Relaxed structures: YInO3

In YInO3, one Y atom in 6 (site 2 of 2) was replaced by La or Hf. All runs used one cell of 30 atoms, in which the atoms and the lattice relaxed.

YInO3 (P63cm), relaxed in r2SCAN+D3(BJ) (our DFT code):
{"group": "P6_3cm", "cell": {"a": 6.271, "c": 12.244}, "sites": [["In", "6c", 0, 0.3334, 0.2652], ["O", "2a", 0, 0, 0.2973], ["O", "4b", "1/3", "2/3", 0.237], ["O", "6c", 0, 0.3055, 0.094], ["O", "6c", 0, 0.3627, 0.4346], ["Y", "2a", 0, 0, 0.4948], ["Y", "4b", "1/3", "2/3", 0.0307]]}

YInO3 (P63cm), relaxed in PBE0 (our DFT code):
{"group": "P6_3cm", "cell": {"a": 6.278, "c": 12.243}, "sites": [["In", "6c", 0, 0.3334, 0.2651], ["O", "2a", 0, 0, 0.2965], ["O", "4b", "1/3", "2/3", 0.2381], ["O", "6c", 0, 0.3068, 0.094], ["O", "6c", 0, 0.3613, 0.4345], ["Y", "2a", 0, 0, 0.4952], ["Y", "4b", "1/3", "2/3", 0.0302]]}

La substituting for Y (site 2 of 2) in YInO3 (P63cm), 1 in 6, relaxed in r2SCAN (our DFT code):
30
Lattice="6.3394 0 0 -3.1697 5.49 0 0 0 12.2988" pbc="T T T"
La 0 3.66 0.317
Y 3.17 1.83 0.4
O 1.901 0.067 1.186
O 5.331 1.612 1.186
O 2.278 3.811 1.186
O 3.17 1.83 2.966
O 0 3.66 2.994
In 2.107 0.007 3.282
In 5.28 1.821 3.282
In 2.123 3.662 3.282
O 0 0 3.684
O 2.286 0.008 5.361
O 5.189 1.975 5.361
O 2.034 3.506 5.361
Y 0 0 6.099
Y 3.17 1.83 6.512
Y 0 3.66 6.498
O 0.957 1.702 7.288
O -2.174 3.81 7.288
O 1.217 5.467 7.288
O 3.17 1.83 9.002
O 0 3.66 9.16
In 4.232 0.017 9.379
In 1.068 1.816 9.379
In 4.208 3.657 9.379
O 0 0 9.748
O 4.105 0.106 11.46
O 1.209 1.882 11.46
O 4.195 3.502 11.46
Y 0 0 12.219

La substituting for Y (site 2 of 2) in YInO3 (P63cm), 1 in 6, relaxed in PBEsol (our DFT code):
30
Lattice="6.3194 0 0 -3.1597 5.4728 0 0 0 12.2447" pbc="T T T"
La 0 3.649 0.325
Y 3.16 1.824 0.403
O 1.894 0.065 1.172
O 5.316 1.607 1.172
O 2.269 3.8 1.172
O 3.16 1.824 2.926
O 0 3.649 2.96
In 2.101 0.007 3.269
In 5.263 1.816 3.269
In 2.115 3.65 3.269
O 0 0 3.684
O 2.282 0.007 5.348
O 5.172 1.973 5.348
O 2.025 3.493 5.348
Y 0 0 6.073
Y 3.16 1.824 6.486
Y 0 3.649 6.483
O 0.955 1.692 7.249
O -2.172 3.799 7.249
O 1.217 5.454 7.249
O 3.16 1.824 8.946
O 0 3.649 9.078
In 4.219 0.016 9.341
In 1.064 1.811 9.341
In 4.196 3.645 9.341
O 0 0 9.73
O 4.086 0.099 11.422
O 1.203 1.884 11.422
O 4.19 3.489 11.422
Y 0 0 12.167

La substituting for Y (site 2 of 2) in YInO3 (P63cm), 1 in 6, relaxed in r2SCAN+D3(BJ) (our DFT code):
30
Lattice="6.3218 0 0 -3.1609 5.4748 0 0 0 12.271" pbc="T T T"
La 0 3.65 0.316
Y 3.161 1.825 0.402
O 1.892 0.066 1.184
O 5.318 1.606 1.184
O 2.272 3.803 1.184
O 3.161 1.825 2.957
O 0 3.65 2.987
In 2.101 0.007 3.274
In 5.266 1.816 3.274
In 2.117 3.652 3.274
O 0 0 3.677
O 2.282 0.009 5.349
O 5.173 1.972 5.349
O 2.028 3.495 5.349
Y 0 0 6.084
Y 3.161 1.825 6.497
Y 0 3.65 6.484
O 0.953 1.696 7.272
O -2.168 3.802 7.272
O 1.216 5.452 7.272
O 3.161 1.825 8.98
O 0 3.65 9.139
In 4.221 0.017 9.358
In 1.065 1.811 9.358
In 4.197 3.647 9.358
O 0 0 9.727
O 4.091 0.107 11.435
O 1.208 1.878 11.435
O 4.184 3.489 11.435
Y 0 0 12.189

La substituting for Y (site 2 of 2) in YInO3 (P63cm), 1 in 6, relaxed in PBE0 (our DFT code):
30
Lattice="6.3279 0 0 -3.164 5.4801 0 0 0 12.2726" pbc="T T T"
La 0 3.653 0.32
Y 3.164 1.827 0.389
O 1.903 0.068 1.183
O 5.318 1.614 1.183
O 2.271 3.798 1.183
O 3.164 1.827 2.972
O 0 3.653 2.991
In 2.103 0.008 3.274
In 5.269 1.817 3.274
In 2.12 3.655 3.274
O 0 0 3.669
O 2.277 0.008 5.348
O 5.182 1.967 5.348
O 2.033 3.504 5.348
Y 0 0 6.089
Y 3.164 1.827 6.495
Y 0 3.653 6.476
O 0.958 1.704 7.272
O -2.167 3.799 7.272
O 1.209 5.457 7.272
O 3.164 1.827 8.994
O 0 3.653 9.151
In 4.225 0.016 9.359
In 1.065 1.814 9.359
In 4.202 3.651 9.359
O 0 0 9.718
O 4.102 0.101 11.436
O 1.201 1.877 11.436
O 4.189 3.501 11.436
Y 0 0 12.197

La substituting for Y (site 2 of 2) in YInO3 (P63cm), 1 in 6, relaxed in HSE06 (VASP):
30
Lattice="6.3296 0 0 -3.1648 5.4816 0 0 0 12.2805" pbc="T T T"
La 0 3.654 0.322
Y 3.165 1.827 0.389
O 1.903 0.067 1.182
O 5.32 1.614 1.182
O 2.272 3.8 1.182
O 3.165 1.827 2.968
O 0 3.654 2.988
In 2.103 0.008 3.276
In 5.271 1.817 3.276
In 2.12 3.656 3.276
O 0 0 3.676
O 2.279 0.008 5.354
O 5.183 1.97 5.354
O 2.032 3.504 5.354
Y 0 0 6.094
Y 3.165 1.827 6.5
Y 0 3.654 6.482
O 0.957 1.703 7.275
O -2.169 3.801 7.275
O 1.211 5.459 7.275
O 3.165 1.827 8.997
O 0 3.654 9.151
In 4.226 0.016 9.366
In 1.065 1.814 9.366
In 4.203 3.652 9.366
O 0 0 9.73
O 4.1 0.1 11.446
O 1.201 1.88 11.446
O 4.193 3.501 11.446
Y 0 0 12.207

Hf substituting for Y (site 2 of 2) in YInO3 (P63cm), 1 in 6, relaxed in r2SCAN (our DFT code):
30
Lattice="6.2366 0 0 -3.1183 5.401 0 0 0 12.354" pbc="T T T"
Y 3.118 1.8 0.354
Hf 0 3.601 0.42
O -0.9 1.752 1.079
O 2.051 3.745 1.079
O -1.151 5.305 1.079
O 3.118 1.8 2.802
O 0 3.601 2.76
In -1.046 1.814 3.274
In 2.07 3.589 3.274
In -1.025 5.4 3.274
O 0 0 3.608
O -1.124 1.972 5.375
O 1.972 3.442 5.375
O -0.849 5.388 5.375
Y 0 0 6.1
Y 3.118 1.8 6.561
Y 0 3.601 6.584
O 4.34 0.028 7.364
O 0.973 1.628 7.364
O 4.042 3.744 7.364
O 0 3.601 9.075
O 3.118 1.8 9.272
In 1.023 1.809 9.476
In -2.063 3.611 9.476
In 1.04 5.383 9.476
O 0 0 9.951
O 1.046 2.085 11.6
O -1.836 3.453 11.6
O 0.79 5.264 11.6
Y 0 0 12.301

Hf substituting for Y (site 2 of 2) in YInO3 (P63cm), 1 in 6, relaxed in PBEsol (our DFT code):
30
Lattice="6.2175 0 0 -3.1087 5.3845 0 0 0 12.3117" pbc="T T T"
Y 3.109 1.795 0.359
Hf 0 3.59 0.422
O -0.898 1.739 1.078
O 2.051 3.737 1.078
O -1.154 5.292 1.078
O 0 3.59 2.736
O 3.109 1.795 2.774
In 2.089 0 3.269
In -1.044 1.809 3.269
In 2.064 3.576 3.269
O 0 0 3.621
O -1.128 1.973 5.362
O 1.964 3.421 5.362
O -0.836 5.375 5.362
Y 0 0 6.08
Y 3.109 1.795 6.554
Y 0 3.59 6.561
O 4.331 0.022 7.324
O 0.962 1.623 7.324
O 4.033 3.74 7.324
O 0 3.59 9.025
O 3.109 1.795 9.188
In 1.019 1.802 9.443
In -2.058 3.601 9.443
In 1.038 5.366 9.443
O 0 0 9.936
O 1.05 2.078 11.571
O -1.834 3.436 11.571
O 0.784 5.255 11.571
Y 0 0 12.264

Hf substituting for Y (site 2 of 2) in YInO3 (P63cm), 1 in 6, relaxed in r2SCAN+D3(BJ) (our DFT code):
30
Lattice="6.2207 0 0 -3.1103 5.3873 0 0 0 12.323" pbc="T T T"
Y 3.11 1.796 0.352
Hf 0 3.592 0.421
O -0.897 1.744 1.078
O 2.048 3.738 1.078
O -1.151 5.292 1.078
O 3.11 1.796 2.792
O 0 3.592 2.752
In -1.044 1.809 3.266
In 2.065 3.579 3.266
In -1.021 5.386 3.266
O 0 0 3.601
O -1.124 1.97 5.361
O 1.966 3.429 5.361
O -0.842 5.375 5.361
Y 0 0 6.081
Y 3.11 1.796 6.549
Y 0 3.592 6.569
O 4.332 0.027 7.345
O 0.968 1.622 7.345
O 4.031 3.738 7.345
O 0 3.592 9.052
O 3.11 1.796 9.246
In 1.02 1.804 9.452
In -2.058 3.602 9.452
In 1.038 5.369 9.452
O 0 0 9.927
O 1.045 2.081 11.571
O -1.83 3.441 11.571
O 0.785 5.252 11.571
Y 0 0 12.27

Hf substituting for Y (site 2 of 2) in YInO3 (P63cm), 1 in 6, relaxed in HSE06 (VASP):
30
Lattice="6.225 0 0 -3.1125 5.391 0 0 0 12.3394" pbc="T T T"
Y 3.112 1.797 0.349
Hf 0 3.594 0.414
O -0.901 1.754 1.074
O 2.044 3.734 1.074
O -1.143 5.294 1.074
O 3.112 1.797 2.807
O 0 3.594 2.755
In -1.042 1.811 3.266
In 2.065 3.583 3.266
In -1.023 5.388 3.266
O 0 0 3.594
O -1.117 1.966 5.367
O 1.968 3.441 5.367
O -0.852 5.375 5.367
Y 0 0 6.1
Y 3.112 1.797 6.537
Y 0 3.594 6.574
O 4.325 0.033 7.352
O 0.979 1.628 7.352
O 4.033 3.729 7.352
O 0 3.594 9.067
O 3.112 1.797 9.297
In 1.021 1.806 9.466
In -2.059 3.603 9.466
In 1.038 5.372 9.466
O 0 0 9.938
O 1.035 2.082 11.593
O -1.827 3.453 11.593
O 0.792 5.247 11.593
Y 0 0 12.291
